Relaxed structures: MnFe

Films of MnFe with (110) faces were cut to different thicknesses. Each has the bulk's composition, and bare surfaces. Indices refer to the conventional cell of the ordered crystal (P4/mmm). On the cubic axes of the simpler crystal in which Mn and Fe aren't told apart, (110) is of the type {100}. The in-plane lattice was held at the bulk's, and all atoms relaxed.

The (110) surface of MnFe (P4/mmm), 3.4 Å film, relaxed in PBEsol (GPAW) (doubtful):
4
Lattice="3.4471 0 0 0 3.4402 0 0 0 14.7145" pbc="T T F"
Fe 1.724 0 6.609
Mn 0 1.72 6.66
Mn 0 0 8.054
Fe 1.724 1.72 8.105
